Relaxed structures: C6H22N2O6P2

In C6H22N2O6P2, every C atom was replaced by Si, Ge or Pb. Each began in the structure of C6H22N2O6P2, and the atoms and the lattice relaxed within its symmetry.

C6H22N2O6P2 (P21/c), relaxed in r2SCAN+D3(BJ):
{"group": "P2_1/c", "cell": {"a": 4.891, "b": 8.748, "c": 14.934, "beta": 106.54}, "sites": [["C", "4e", 0.0033, 0.1282, 0.8939], ["C", "4e", 0.1075, 0.0129, 0.9727], ["C", "4e", 0.2212, 0.1562, 0.8411], ["H", "4e", 0.0466, 0.7366, 0.5776], ["H", "4e", 0.0795, 0.731, 0.2664], ["H", "4e", 0.1216, 0.0291, 0.6123], ["H", "4e", 0.1493, 0.1134, 0.3074], ["H", "4e", 0.1533, 0.5963, 0.4438], ["H", "4e", 0.1953, 0.5879, 0.6551], ["H", "4e", 0.2556, 0.0544, 0.8036], ["H", "4e", 0.2614, 0.2164, 0.2281], ["H", "4e", 0.308, 0.0529, 0.0205], ["H", "4e", 0.4261, 0.19, 0.8883], ["H", "4e", 0.4584, 0.1743, 0.5142], ["N", "4e", 0.1303, 0.2176, 0.2723], ["O", "4e", 0.1755, 0.5518, 0.87], ["O", "4e", 0.3176, 0.5038, 0.1118], ["O", "4e", 0.4835, 0.7379, 0.3314], ["P", "4e", 0.465, 0.6273, 0.8922]]}

C6H22N2O6P2 (P21/c), relaxed in rVV10:
{"group": "P2_1/c", "cell": {"a": 4.928, "b": 8.779, "c": 15.106, "beta": 106.51}, "sites": [["C", "4e", 0.0038, 0.129, 0.8944], ["C", "4e", 0.1068, 0.0126, 0.9725], ["C", "4e", 0.2209, 0.1562, 0.8414], ["H", "4e", 0.0439, 0.738, 0.5768], ["H", "4e", 0.0792, 0.7304, 0.2663], ["H", "4e", 0.1177, 0.0314, 0.6089], ["H", "4e", 0.1499, 0.597, 0.4433], ["H", "4e", 0.1502, 0.1122, 0.3073], ["H", "4e", 0.1957, 0.5896, 0.6541], ["H", "4e", 0.2546, 0.0537, 0.8043], ["H", "4e", 0.2621, 0.2165, 0.2283], ["H", "4e", 0.3083, 0.0515, 0.0198], ["H", "4e", 0.4261, 0.1901, 0.8881], ["H", "4e", 0.4675, 0.1795, 0.5135], ["N", "4e", 0.1309, 0.2173, 0.2725], ["O", "4e", 0.1749, 0.5524, 0.8698], ["O", "4e", 0.313, 0.5022, 0.1069], ["O", "4e", 0.4851, 0.7348, 0.3323], ["P", "4e", 0.4645, 0.6303, 0.8938]]}

Si6H22N2O6P2 (P21/c), relaxed in rVV10:
{"group": "P2_1/c", "cell": {"a": 5.955, "b": 8.867, "c": 17.398, "beta": 93.37}, "sites": [["H", "4e", 0.1232, 0.1739, 0.1787], ["H", "4e", 0.1459, 0.574, 0.1542], ["H", "4e", 0.1736, 0.6536, 0.7338], ["H", "4e", 0.1978, 0.1576, 0.5728], ["H", "4e", 0.2121, 0.1997, 0.4353], ["H", "4e", 0.2214, 0.7198, 0.9028], ["H", "4e", 0.2561, 0.6494, 0.5572], ["H", "4e", 0.2655, 0.5702, 0.3123], ["H", "4e", 0.3276, 0.0223, 0.9543], ["H", "4e", 0.3783, 0.544, 0.7779], ["H", "4e", 0.4461, 0.6955, 0.7209], ["N", "4e", 0.3377, 0.6547, 0.761], ["O", "4e", 0.0117, 0.0464, 0.3412], ["O", "4e", 0.0729, 0.1668, 0.8228], ["O", "4e", 0.4062, 0.1388, 0.3237], ["P", "4e", 0.1828, 0.1903, 0.354], ["Si", "4e", 0.1898, 0.5005, 0.5225], ["Si", "4e", 0.2617, 0.1967, 0.1112], ["Si", "4e", 0.361, 0.7136, 0.3435]]}

Ge6H22N2O6P2 (P21/c), relaxed in rVV10:
{"group": "P2_1/c", "cell": {"a": 6.167, "b": 8.785, "c": 17.61, "beta": 92.37}, "sites": [["Ge", "4e", 0.1903, 0.5023, 0.5227], ["Ge", "4e", 0.2708, 0.2048, 0.1126], ["Ge", "4e", 0.3498, 0.7146, 0.3429], ["H", "4e", 0.1312, 0.1915, 0.1827], ["H", "4e", 0.1357, 0.5745, 0.1556], ["H", "4e", 0.1792, 0.6434, 0.7288], ["H", "4e", 0.2001, 0.1995, 0.4345], ["H", "4e", 0.2035, 0.7099, 0.9008], ["H", "4e", 0.2195, 0.1423, 0.572], ["H", "4e", 0.2506, 0.5679, 0.3089], ["H", "4e", 0.2554, 0.6585, 0.5573], ["H", "4e", 0.3314, 0.0206, 0.9525], ["H", "4e", 0.3732, 0.5334, 0.7735], ["H", "4e", 0.4451, 0.6862, 0.7175], ["N", "4e", 0.3351, 0.6436, 0.7554], ["O", "4e", 0.017, 0.0496, 0.3383], ["O", "4e", 0.0656, 0.1586, 0.8265], ["O", "4e", 0.395, 0.1511, 0.3231], ["P", "4e", 0.1769, 0.1969, 0.354]]}
